Relaxed structures: Ga4AlP5

Films of Ga4AlP5 with (100) faces were cut to different thicknesses. Each has the bulk's composition, and bare surfaces. Indices refer to the conventional cell of the ordered crystal (Imm2). On the cubic axes of the simpler crystal in which Al and Ga aren't told apart, (100) is of the type {110}. The in-plane lattice was held at the bulk's, and all atoms relaxed.

The (100) surface of Ga4AlP5 (Imm2), 3.9 Å film, relaxed in r2SCAN:
20
Lattice="5.4561 0 0 0 19.2969 0 0 0 14.9477" pbc="T T F"
P 1.577 0 6.327
P 1.569 3.856 6.326
P 1.573 7.712 6.331
P 1.573 11.585 6.331
P 1.569 15.441 6.326
Ga 2.52 1.93 7.202
Ga 2.525 5.781 7.191
Al 2.51 9.648 7.207
Ga 2.525 13.516 7.191
Ga 2.52 17.367 7.202
Al 5.238 0 7.741
Ga 5.248 7.718 7.745
Ga 5.248 11.579 7.745
Ga 5.253 3.867 7.757
Ga 5.253 15.43 7.757
P 4.301 1.937 8.617
P 4.297 5.792 8.622
P 4.305 9.648 8.621
P 4.297 13.505 8.622
P 4.301 17.36 8.617

The (100) surface of Ga4AlP5 (Imm2), 3.9 Å film, relaxed in r2SCAN+D3(BJ):
20
Lattice="5.432 0 0 0 19.2118 0 0 0 14.9477" pbc="T T F"
P 1.568 0 6.318
P 1.56 3.838 6.315
P 1.564 7.678 6.317
P 1.564 11.534 6.317
P 1.56 15.373 6.315
Ga 2.511 1.922 7.201
Ga 2.516 5.756 7.187
Al 2.5 9.606 7.202
Ga 2.516 13.456 7.187
Ga 2.511 17.29 7.201
Al 5.216 0 7.746
Ga 5.227 7.684 7.746
Ga 5.227 11.528 7.746
Ga 5.232 3.85 7.761
Ga 5.232 15.362 7.761
P 4.28 1.928 8.631
P 4.276 5.767 8.632
P 4.284 9.606 8.63
P 4.276 13.444 8.632
P 4.28 17.283 8.631

The (100) surface of Ga4AlP5 (Imm2), 5.8 Å film, relaxed in r2SCAN:
30
Lattice="5.4561 0 0 0 19.2969 0 0 0 16.8954" pbc="T T F"
P 1.37 0 6.337
P 1.359 3.859 6.319
P 1.362 7.713 6.324
P 1.362 11.584 6.324
P 1.359 15.438 6.319
Ga 2.528 1.935 6.868
Ga 2.531 5.785 6.854
Al 2.53 9.648 6.852
Ga 2.531 13.512 6.854
Ga 2.528 17.362 6.868
Al 0.22 0 8.448
P 4.28 1.934 8.448
Ga 0.214 3.866 8.448
P 4.272 5.793 8.448
Ga 0.219 7.72 8.448
P 4.268 9.648 8.448
Ga 0.219 11.577 8.448
P 4.272 13.503 8.448
Ga 0.214 15.431 8.448
P 4.28 17.363 8.448
Ga 2.528 1.935 10.028
Ga 2.531 5.785 10.042
Al 2.53 9.648 10.043
Ga 2.531 13.512 10.042
Ga 2.528 17.362 10.028
P 1.37 0 10.559
P 1.359 3.859 10.576
P 1.362 7.713 10.571
P 1.362 11.584 10.571
P 1.359 15.438 10.576

The (100) surface of Ga4AlP5 (Imm2), 5.8 Å film, relaxed in r2SCAN+D3(BJ):
30
Lattice="5.432 0 0 0 19.2118 0 0 0 16.8954" pbc="T T F"
P 1.36 0 6.333
P 1.349 3.842 6.316
P 1.35 7.678 6.321
P 1.35 11.533 6.321
P 1.349 15.37 6.316
Ga 2.52 1.926 6.866
Ga 2.523 5.76 6.852
Al 2.52 9.606 6.85
Ga 2.523 13.452 6.852
Ga 2.52 17.285 6.866
Al 0.224 0 8.448
P 4.261 1.926 8.448
Ga 0.219 3.849 8.448
P 4.253 5.768 8.448
Ga 0.223 7.686 8.448
P 4.249 9.606 8.448
Ga 0.223 11.526 8.448
P 4.253 13.444 8.448
Ga 0.219 15.363 8.448
P 4.261 17.286 8.448
Ga 2.52 1.926 10.029
Ga 2.523 5.76 10.044
Al 2.52 9.606 10.045
Ga 2.523 13.452 10.044
Ga 2.52 17.285 10.029
P 1.36 0 10.562
P 1.349 3.842 10.58
P 1.35 7.678 10.574
P 1.35 11.533 10.574
P 1.349 15.37 10.58

The (100) surface of Ga4AlP5 (Imm2), 7.8 Å film, relaxed in r2SCAN:
40
Lattice="5.4561 0 0 0 19.2969 0 0 0 18.8431" pbc="T T F"
P 1.374 0 6.325
P 1.356 3.858 6.325
P 1.354 7.71 6.327
P 1.354 11.587 6.327
P 1.356 15.439 6.325
Ga 2.48 1.934 6.968
Ga 2.479 5.785 6.959
Al 2.467 9.648 6.961
Ga 2.479 13.512 6.959
Ga 2.48 17.363 6.968
Al 0.141 0 8.335
Ga 0.129 7.717 8.349
Ga 0.129 11.58 8.349
Ga 0.128 3.863 8.35
Ga 0.128 15.434 8.35
P 4.223 1.929 8.497
P 4.216 5.79 8.497
P 4.212 9.648 8.5
P 4.216 13.507 8.497
P 4.223 17.367 8.497
P 1.484 0 10.343
P 1.488 3.859 10.346
P 1.495 7.719 10.347
P 1.495 11.578 10.347
P 1.488 15.438 10.346
Ga 2.857 1.931 10.494
Ga 2.856 5.785 10.493
Al 2.869 9.648 10.508
Ga 2.856 13.512 10.493
Ga 2.857 17.366 10.494
Al 5.195 0 11.883
Ga 5.207 3.863 11.884
Ga 5.208 7.715 11.875
Ga 5.208 11.582 11.875
Ga 5.207 15.433 11.884
P 4.082 1.938 12.516
P 4.084 5.791 12.519
P 4.102 9.648 12.518
P 4.084 13.506 12.519
P 4.082 17.359 12.516

The (100) surface of Ga4AlP5 (Imm2), 7.8 Å film, relaxed in r2SCAN+D3(BJ):
40
Lattice="5.432 0 0 0 19.2118 0 0 0 18.8431" pbc="T T F"
P 1.364 0 6.322
P 1.346 3.84 6.321
P 1.343 7.676 6.323
P 1.343 11.536 6.323
P 1.346 15.371 6.321
Ga 2.47 1.925 6.97
Ga 2.469 5.759 6.96
Al 2.457 9.606 6.961
Ga 2.469 13.452 6.96
Ga 2.47 17.286 6.97
Al 0.143 0 8.335
Ga 0.132 7.683 8.348
Ga 0.132 11.529 8.348
Ga 0.131 3.846 8.35
Ga 0.131 15.366 8.35
P 4.204 1.921 8.502
P 4.197 5.764 8.501
P 4.193 9.606 8.504
P 4.197 13.447 8.501
P 4.204 17.291 8.502
P 1.477 0 10.339
P 1.481 3.841 10.342
P 1.488 7.685 10.341
P 1.488 11.527 10.341
P 1.481 15.37 10.342
Ga 2.848 1.923 10.495
Ga 2.847 5.76 10.493
Al 2.859 9.606 10.508
Ga 2.847 13.452 10.493
Ga 2.848 17.289 10.495
Al 5.173 0 11.882
Ga 5.185 3.846 11.883
Ga 5.186 7.681 11.873
Ga 5.186 11.531 11.873
Ga 5.185 15.365 11.883
P 4.059 1.93 12.52
P 4.062 5.765 12.522
P 4.08 9.606 12.521
P 4.062 13.446 12.522
P 4.059 17.282 12.52
